Relaxed structures: SnC

In SnC, every Sn atom was replaced by Ti, Hf or Ta. Each began in the structure of SnC, and the atoms and the lattice relaxed within its symmetry.

TiC (F-43m), held on the lattice of SnC, relaxed in PBEsol (VASP):
{"group": "F-43m", "cell": {"a": 5.034}, "sites": [["C", "4a", 0, 0, 0], ["Ti", "4d", 0.25, 0.25, 0.75]]}
